Ti2WMoS8 (P3m1)

Ti2WMoS8 was modelled from V2WMoS8 (P3m1; itself made from MoS2 by substitution) by replacing V by Ti.

Structure relaxed by PBE+D3(BJ) in the program GPAW. Also run on that structure: r2SCAN+rVV10 (VASP).

Computing times, on virtual CPUs of a shared server
Method | k-points | One run
PBE+D3(BJ) (GPAW) | 11×11×1 | 1.8 min on 8 CPUs
r2SCAN+rVV10 (VASP) | 11×11×1 | not given
HSEsol (VASP) | 6×6×1 | not given
One run is the wall time to compute the 12-atom cell from scratch, at fixed geometry with those k-points, plus any analysis of its bands, orbitals and charges, which differs between methods.

The density of states is a broadened average over interpolated bands, and can be 20% or more from the value at the Fermi level itself. The formation energy's elemental references include the S8 molecule.

data_Ti2WMoS8
_symmetry_space_group_name_H-M 'P3m1'
_symmetry_Int_Tables_number 156
_cell_length_a 3.218
_cell_length_b 3.218
_cell_length_c 23.779
_cell_angle_alpha 90
_cell_angle_beta 90
_cell_angle_gamma 120
loop_
_atom_site_label
_atom_site_fract_x
_atom_site_fract_y
_atom_site_fract_z
S1 0.3333 0.6667 0.311
S2 0 0 0.1909
S3 0.3333 0.6667 0.4395
S4 0 0 0.0613
S5 0.3333 0.6667 0.8091
S6 0 0 0.6886
S7 0.3333 0.6667 0.9396
S8 0 0 0.5601
Ti1 0 0 0.3755
Ti2 0.3333 0.6667 0.6241
Mo1 0.3333 0.6667 0.126
W1 0 0 0.8743

Property | Method and value
Formation energy (eV/atom) | PBE+D3(BJ) gives −1.120
Volume per atom (Å³) | PBE+D3(BJ) gives 17.77
Density of states within 0.4 eV of E_F (states/eV per atom) | PBE+D3(BJ) gives 0.20, r2SCAN+rVV10 gives 0.15

It has no band gap in PBE+D3(BJ), and the states at the Fermi level are mainly Ti d and S p.